Crystal record: CaWAs3 (C2/m)

This crystal was built from BaWN3 (C2/m) by replacing N by As, then replacing Ba by Ca.

VASP relaxed the cell in r2SCAN, with PBE PAW potentials (Ca_sv, As, W_sv), a 520 eV cutoff, Gaussian smearing of 0.1 eV. A copy was also relaxed with PBEsol (GPAW) and the machine-learned potential PET-OMAD-S.

Computing times, on virtual CPUs of a shared AMD EPYC server
Method | k-points | One run
r2SCAN (VASP) | 8×8×5 | not given
r2SCAN (GPAW) | 8×8×5 | 12 min on 8 CPUs
PBEsol (GPAW) | 8×8×5 | 3.5 min on 8 CPUs
PET-OMAD-S | n/a | under 1 s on 1 CPU
One run is the wall time to compute the 10-atom cell from scratch, at fixed geometry with those k-points, plus any analysis of its bands, orbitals and charges, which differs between methods.

The density of states is a broadened average over interpolated bands, and can be 20% or more from the value at the Fermi level itself.

Monoclinic, C2/m (No. 12), with a = 16.162 Å, b = 4.375 Å, c = 7.436 Å, β = 105.5°
As 4i (0.7679, 0, 0.125), 4i (0.3007, 0, 0.488), 4i (0.4833, 0, 0.157)
Ca 4i (0.1234, 0, 0.173)
W 4i (0.3408, 0, 0.196)

Formation energy (eV/atom): r2SCAN gives −0.208, PBEsol gives −0.109, PET-OMAD-S gives −0.103
Volume per atom (Å³): r2SCAN gives 25.33, PBEsol gives 23.95, PET-OMAD-S gives 24.45
Bulk modulus (GPa): PET-OMAD-S gives 34
Density of states at E_F (states/eV per atom): r2SCAN gives 0.38, PBEsol gives 0.42

It has no band gap in r2SCAN, and the states at the Fermi level are mainly W d and As p.

At 0 K, PET-OMAD-S finds no imaginary vibration in a supercell of 80 atoms.